Trigonal Ru6PtNi2 from first principles

This crystal was modelled from Fe6PtNi2 (P-3m1; itself made from Fe2Ni by substitution) by replacing Fe by Ru.

Method
We optimised the atoms and lattice with plane-wave PBEsol in our DFT code, keeping the symmetry. For comparison we relaxed it with the hybrid HSE06 (our DFT code), the machine-learned potential PET-OMat-S and the hybrid HISS (our DFT code).

Computing times, on virtual CPUs of a shared AMD EPYC server
Method | k-points | One run
PBEsol (our DFT code) | 15×15×2 | 42 s on 1 CPU
r2SCAN (GPAW) | 15×15×2 | not given
HSE06 (our DFT code) | 14×14×2 | 44 s on 8 CPUs
HISS (our DFT code) | 14×14×2 | 51 s on 8 CPUs
PET-OMat-S | n/a | under 1 s on 1 CPU
One run is the wall time to compute the 9-atom cell from scratch, at fixed geometry with those k-points, plus any analysis of its bands, orbitals and charges, which differs between methods.

The properties listed below are for a state with no moment on Ni. HSE06 tends to make a metal's bands too wide and its moments too large, so a GGA is often nearer to measurement. HISS tends to make a metal's bands too wide and its moments too large, so a GGA is often nearer to measurement. HISS is a doubly range-separated hybrid on PBE, with exact exchange only at middle range. The density of states is a broadened average over interpolated bands, and can be 20% or more from the value at the Fermi level itself.

Properties
Property | PBEsol | HSE06 | PET-OMat-S | HISS
Formation energy (eV/atom) | 0.117 | 0.187 | 0.117 | n/a
Volume per atom (Å³) | 13.05 | 13.02 | 13.50 | 12.85
Bulk modulus (GPa) | n/a | n/a | 252 | n/a
Density of states at E_F (states/eV per atom) | 1.27 | 0.86 | n/a | 0.79

It has no band gap in PBEsol, and the states at the Fermi level are mainly Ru d and Ni d. It has none in HSE06 or HISS either.

Stability
At 0 K, PET-OMat-S finds no imaginary vibration at the zone centre. In PBEsol it is unstable against its elements.

Structure
{"space_group": "P-3m1 (No. 164)", "abc_angstrom": [2.655, 2.655, 19.237], "angles": [90, 90, 120], "sites": [["Ru", "2d", 0.6667, 0.3333, 0.1205], ["Ru", "2d", 0.3333, 0.6667, 0.2281], ["Ru", "2d", 0.6667, 0.3333, 0.4456], ["Ni", "2c", 0, 0, 0.3372], ["Pt", "1a", 0, 0, 0]]}